Relaxed structures: Hf8C3N3S2

One point defect at a time was put into Hf8C3N3S2: C vacancy (site 1 of 2); N vacancy (site 1 of 2); Hf vacancy (next to 6 N). The perfect cell has 48 atoms. Its lattice was held, and the atoms relaxed.

Hf8C3N3S2 (P-3m1), relaxed in r2SCAN+D3(BJ)-ATM:
{"group": "P-3m1", "cell": {"a": 3.292, "c": 22.477}, "sites": [["C", "1a", 0, 0, 0], ["C", "2d", "1/3", "2/3", 0.1203], ["Hf", "2c", 0, 0, 0.1717], ["Hf", "2c", 0, 0, 0.3331], ["Hf", "2d", "1/3", "2/3", 0.5593], ["Hf", "2d", "1/3", "2/3", 0.9425], ["N", "1b", 0, 0, 0.5], ["N", "2d", "1/3", "2/3", 0.3889], ["S", "2d", "1/3", "2/3", 0.7462]]}

A neutral C vacancy (site 1 of 2) in Hf8C3N3S2 (P-3m1), 48-atom cell, relaxed in r2SCAN:
{"group": "P-31m", "cell": {"a": 5.717, "c": 22.531}, "sites": [["C", "2c", "1/3", "2/3", 0], ["C", "6k", 0, 0.3341, 0.881], ["Hf", "2e", 0, 0, 0.1711], ["Hf", "2e", 0, 0, 0.3334], ["Hf", "4h", "1/3", "2/3", 0.1738], ["Hf", "4h", "1/3", "2/3", 0.333], ["Hf", "6k", 0, 0.3331, 0.4407], ["Hf", "6k", 0, 0.3493, 0.0606], ["N", "1b", 0, 0, 0.5], ["N", "2d", "1/3", "2/3", 0.5], ["N", "6k", 0, 0.3336, 0.6111], ["S", "6k", 0, 0.3321, 0.254]]}

A neutral C vacancy (site 1 of 2) in Hf8C3N3S2 (P-3m1), 48-atom cell, relaxed in PBEsol:
{"group": "P-31m", "cell": {"a": 5.671, "c": 22.401}, "sites": [["C", "2c", "1/3", "2/3", 0], ["C", "6k", 0, 0.3342, 0.8814], ["Hf", "2e", 0, 0, 0.1716], ["Hf", "2e", 0, 0, 0.333], ["Hf", "4h", "1/3", "2/3", 0.1741], ["Hf", "4h", "1/3", "2/3", 0.3326], ["Hf", "6k", 0, 0.3332, 0.4411], ["Hf", "6k", 0, 0.3481, 0.0606], ["N", "1b", 0, 0, 0.5], ["N", "2d", "1/3", "2/3", 0.5], ["N", "6k", 0, 0.3336, 0.6119], ["S", "6k", 0, 0.332, 0.2537]]}

A neutral N vacancy (site 1 of 2) in Hf8C3N3S2 (P-3m1), 48-atom cell, relaxed in r2SCAN:
{"group": "P-31m", "cell": {"a": 5.717, "c": 22.531}, "sites": [["C", "1a", 0, 0, 0], ["C", "2c", "1/3", "2/3", 0], ["C", "6k", 0, 0.3334, 0.8792], ["Hf", "2e", 0, 0, 0.1714], ["Hf", "2e", 0, 0, 0.3353], ["Hf", "4h", "1/3", "2/3", 0.1715], ["Hf", "4h", "1/3", "2/3", 0.334], ["Hf", "6k", 0, 0.333, 0.0572], ["Hf", "6k", 0, 0.3402, 0.4422], ["N", "2d", "1/3", "2/3", 0.5], ["N", "6k", 0, 0.3335, 0.612], ["S", "6k", 0, 0.3318, 0.2545]]}

A neutral N vacancy (site 1 of 2) in Hf8C3N3S2 (P-3m1), 48-atom cell, relaxed in PBEsol:
{"group": "P-31m", "cell": {"a": 5.671, "c": 22.401}, "sites": [["C", "1a", 0, 0, 0], ["C", "2c", "1/3", "2/3", 0], ["C", "6k", 0, 0.3335, 0.88], ["Hf", "2e", 0, 0, 0.1718], ["Hf", "2e", 0, 0, 0.3347], ["Hf", "4h", "1/3", "2/3", 0.1718], ["Hf", "4h", "1/3", "2/3", 0.3332], ["Hf", "6k", 0, 0.3331, 0.0574], ["Hf", "6k", 0, 0.3419, 0.442], ["N", "2d", "1/3", "2/3", 0.5], ["N", "6k", 0, 0.3329, 0.6121], ["S", "6k", 0, 0.3318, 0.254]]}

A neutral Hf vacancy (next to 6 N) in Hf8C3N3S2 (P-3m1), 48-atom cell, relaxed in r2SCAN:
{"group": "P31m", "cell": {"a": 5.717, "c": 22.531}, "sites": [["C", "1a", 0, 0, 0.1201], ["C", "2b", "1/3", "2/3", 0.1202], ["C", "3c", 0, 0.3331, 0.9994], ["C", "3c", 0, 0.6663, 0.8786], ["Hf", "1a", 0, 0, 0.9428], ["Hf", "2b", "1/3", "2/3", 0.5602], ["Hf", "2b", "1/3", "2/3", 0.9425], ["Hf", "3c", 0, 0.3082, 0.6652], ["Hf", "3c", 0, 0.3325, 0.8282], ["Hf", "3c", 0, 0.3331, 0.3325], ["Hf", "3c", 0, 0.3332, 0.1709], ["Hf", "3c", 0, 0.6666, 0.0568], ["Hf", "3c", 0, 0.6755, 0.4453], ["N", "1a", 0, 0, 0.3893], ["N", "2b", "1/3", "2/3", 0.3897], ["N", "3c", 0, 0.3513, 0.4972], ["N", "3c", 0, 0.6494, 0.6144], ["S", "1a", 0, 0, 0.7472], ["S", "2b", "1/3", "2/3", 0.7452], ["S", "3c", 0, 0.6667, 0.2536]]}

A neutral Hf vacancy (next to 6 N) in Hf8C3N3S2 (P-3m1), 48-atom cell, relaxed in PBEsol:
{"group": "P31m", "cell": {"a": 5.671, "c": 22.401}, "sites": [["C", "1a", 0, 0, 0.8805], ["C", "2b", "1/3", "2/3", 0.8804], ["C", "3c", 0, 0.3336, 0.1207], ["C", "3c", 0, 0.6668, 0.0006], ["Hf", "1a", 0, 0, 0.0575], ["Hf", "2b", "1/3", "2/3", 0.0577], ["Hf", "2b", "1/3", "2/3", 0.4403], ["Hf", "3c", 0, 0.3239, 0.5546], ["Hf", "3c", 0, 0.3334, 0.9431], ["Hf", "3c", 0, 0.6667, 0.6677], ["Hf", "3c", 0, 0.6667, 0.8288], ["Hf", "3c", 0, 0.6672, 0.1721], ["Hf", "3c", 0, 0.6871, 0.3345], ["N", "1a", 0, 0, 0.6115], ["N", "2b", "1/3", "2/3", 0.6107], ["N", "3c", 0, 0.3465, 0.3856], ["N", "3c", 0, 0.651, 0.5024], ["S", "1a", 0, 0, 0.2531], ["S", "2b", "1/3", "2/3", 0.2545], ["S", "3c", 0, 0.3331, 0.7466]]}

A neutral Hf vacancy (next to 6 N) in Hf8C3N3S2 (P-3m1), 48-atom cell, relaxed in r2SCAN+D3(BJ)-ATM:
{"group": "P31m", "cell": {"a": 5.702, "c": 22.477}, "sites": [["C", "1a", 0, 0, 0.12], ["C", "2b", "1/3", "2/3", 0.1201], ["C", "3c", 0, 0.3332, 0.9994], ["C", "3c", 0, 0.6663, 0.8787], ["Hf", "1a", 0, 0, 0.9427], ["Hf", "2b", "1/3", "2/3", 0.5601], ["Hf", "2b", "1/3", "2/3", 0.9424], ["Hf", "3c", 0, 0.3087, 0.6653], ["Hf", "3c", 0, 0.3325, 0.828], ["Hf", "3c", 0, 0.3331, 0.3325], ["Hf", "3c", 0, 0.3332, 0.1711], ["Hf", "3c", 0, 0.6666, 0.0569], ["Hf", "3c", 0, 0.6757, 0.4453], ["N", "1a", 0, 0, 0.3892], ["N", "2b", "1/3", "2/3", 0.3896], ["N", "3c", 0, 0.3507, 0.4973], ["N", "3c", 0, 0.65, 0.6144], ["S", "1a", 0, 0, 0.7472], ["S", "2b", "1/3", "2/3", 0.7452], ["S", "3c", 0, 0.6668, 0.2536]]}
